Pd4InBi (P-6m2)

This crystal was derived from Ni4InBi (P-6m2; itself made from Ni2In by substitution) by replacing Ni by Co, then replacing Co by Pd.

PBEsol: plane-wave DFT (VASP), gave the structure
PET-OMat-S: machine-learned potential, relaxed for itself

Computing times, on virtual CPUs of a shared Intel Xeon server
Method | k-points | One run
PBEsol (VASP) | 10×10×7 | 88 s on 1 CPU
SCAN (VASP) | 10×10×7 | 5.3 min on 2 CPUs
PET-OMat-S | n/a | under 1 s on 1 CPU
One run is the wall time to compute the 6-atom cell from scratch, at fixed geometry with those k-points, plus any analysis of its bands, orbitals and charges, which differs between methods.

A machine-learned potential finds that this structure, once disturbed, distorts and gains at least 27 meV per atom. The density of states is a broadened average over interpolated bands, and can be 20% or more from the value at the Fermi level itself.

data_Pd4InBi
_symmetry_space_group_name_H-M 'P-6m2'
_symmetry_Int_Tables_number 187
_cell_length_a 4.596
_cell_length_b 4.596
_cell_length_c 5.631
_cell_angle_alpha 90
_cell_angle_beta 90
_cell_angle_gamma 120
loop_
_atom_site_label
_atom_site_fract_x
_atom_site_fract_y
_atom_site_fract_z
Pd1 0 0 0.2549
Pd2 0.6667 0.3333 0.5
Pd3 0.3333 0.6667 0
In1 0.3333 0.6667 0.5
Bi1 0.6667 0.3333 0

At 0 K, PET-OMat-S finds a vibration that is very soft or unstable.

Formation energy (eV/atom): PBEsol gives −0.351, PET-OMat-S gives −0.341
Volume per atom (Å³): PBEsol gives 17.17, PET-OMat-S gives 18.07
Bulk modulus (GPa): PET-OMat-S gives 117
Density of states at E_F (states/eV per atom): PBEsol gives 0.52

It has no band gap in PBEsol, and the states at the Fermi level are mainly Pd d.